Computed properties of CsCuZnSe2 (Cmme)

The starting structure is a calculated one from the Alexandria database (agm002269027).

How was it computed?
The geometry is from HSE06 (our DFT code, 420 eV cutoff) under symmetry constraints. Values from the machine-learned potential PET-OMAD-S and PBEsol (our DFT code) follow a separate relaxation.

Computing times, on virtual CPUs of a shared AMD EPYC server
Method | k-points | One run
HSE06 (our DFT code) | 5×5×4 | 49 s on 6 CPUs
HSE06 (VASP) | 2×2×2 | not given
PBEsol (our DFT code) | 5×5×4 | 44 s on 1 CPU
r2SCAN (our DFT code) | 5×5×4 | 72 s on 1 CPU
SCAN+rVV10 (VASP) | 5×5×4 | not given
r2SCAN+rVV10 (our DFT code) | 5×5×4 | 43 s on 1 CPU
DD-PBE0+SOC (our DFT code) | 3×3×3 | 4.1 min on 6 CPUs
G0W0@PBEsol (VASP) | 2×2×2 | not given
evGW@r2SCAN (VASP) | 2×2×2 | not given
PET-OMAD-S | n/a | under 1 s on 1 CPU
One run is the wall time to compute the 10-atom cell from scratch, at fixed geometry with those k-points, plus any analysis of its bands, orbitals and charges, which differs between methods. One run of DD-PBE0+SOC (our DFT code) leaves out the run for its permittivity. Semilocal runs correct the energies, forces and stresses of HSE06 (VASP) for a coarse k-mesh, and a single run's time leaves them out.

Where are the atoms?
{"space_group": "Cmme (No. 67)", "abc_angstrom": [6.322, 14.315, 6.289], "angles": [90, 90, 90], "sites": [["Cu", "4c", 0, 0, 0], ["Zn", "4b", 0.25, 0, 0.5], ["Se", "8m", 0, 0.0985, 0.2857], ["Cs", "4g", 0, 0.75, 0.239]]}

Zn has 4 Se at 2.51 Å.

What does the calculation predict?
Property | HSE06 | PET-OMAD-S | PBEsol
Formation energy (eV/atom) | −0.882 | −0.688 | −0.686
Mean static permittivity | n/a | n/a | 10.5
Bulk modulus (GPa) | n/a | 24 | 23
Mean electronic permittivity | n/a | n/a | 5.89
Shear modulus (GPa) | n/a | 11 | 11

What is known of its stability?
At 0 K, PBEsol finds it unstable, with imaginary vibration at the zone centre (down to 48i cm⁻¹).